Relaxed structures: HfZrO

One point defect at a time was put into HfZrO: O vacancy; Zr-on-Hf antisite. The perfect cell has 27 atoms. Its lattice was held, and the atoms relaxed.

A neutral O vacancy in HfZrO (P3m1), 27-atom cell, relaxed in r2SCAN (VASP):
{"group": "R3m", "cell": {"a": 9.699, "c": 15.523}, "sites": [["Hf", "9b", 0.1097, 0.5548, 0.8887], ["Hf", "9b", 0.1098, 0.5549, 0.2227], ["Hf", "9b", 0.1109, 0.2217, 0.8884], ["O", "3a", 0, 0, 0.3052], ["O", "3a", 0, 0, 0.9733], ["O", "18c", 0.0003, 0.336, 0.6395], ["Zr", "9b", 0.2214, 0.4429, 0.7303], ["Zr", "9b", 0.2217, 0.4434, 0.3963], ["Zr", "9b", 0.2218, 0.1109, 0.3964]]}

A neutral O vacancy in HfZrO (P3m1), 27-atom cell, relaxed in PBEsol (VASP):
{"group": "R3m", "cell": {"a": 9.691, "c": 15.253}, "sites": [["Hf", "9b", 0.1094, 0.5547, 0.8903], ["Hf", "9b", 0.11, 0.555, 0.2227], ["Hf", "9b", 0.1106, 0.2213, 0.8903], ["O", "3a", 0, 0, 0.3056], ["O", "3a", 0, 0, 0.9738], ["O", "18c", 0.0001, 0.3337, 0.3066], ["Zr", "9b", 0.2212, 0.4424, 0.7283], ["Zr", "9b", 0.2213, 0.1107, 0.3941], ["Zr", "9b", 0.2218, 0.4436, 0.396]]}

A neutral Zr-on-Hf antisite in HfZrO (P3m1), 27-atom cell, relaxed in r2SCAN (VASP):
{"group": "R3m", "cell": {"a": 9.699, "c": 15.523}, "sites": [["Hf", "3a", 0, 0, 0.3322], ["Hf", "3a", 0, 0, 0.6661], ["Hf", "18c", 0, 0.3338, 0.9991], ["O", "9b", 0.2194, 0.4388, 0.7516], ["O", "9b", 0.2214, 0.1107, 0.4173], ["O", "9b", 0.2218, 0.4437, 0.4171], ["Zr", "3a", 0, 0, 0.0008], ["Zr", "9b", 0.1109, 0.2218, 0.1744], ["Zr", "9b", 0.111, 0.2221, 0.5084], ["Zr", "9b", 0.1111, 0.5555, 0.5079]]}

A neutral Zr-on-Hf antisite in HfZrO (P3m1), 27-atom cell, relaxed in PBEsol (VASP):
{"group": "R3m", "cell": {"a": 9.691, "c": 15.253}, "sites": [["Hf", "3a", 0, 0, 0.3339], ["Hf", "3a", 0, 0, 0.6678], ["Hf", "18c", 0.0004, 0.3334, 0.334], ["O", "9b", 0.2203, 0.4405, 0.7518], ["O", "9b", 0.2218, 0.4436, 0.4175], ["O", "9b", 0.2218, 0.1109, 0.4176], ["Zr", "3a", 0, 0, 0.0021], ["Zr", "9b", 0.111, 0.2219, 0.1726], ["Zr", "9b", 0.111, 0.2221, 0.8392], ["Zr", "9b", 0.1111, 0.2221, 0.5064]]}
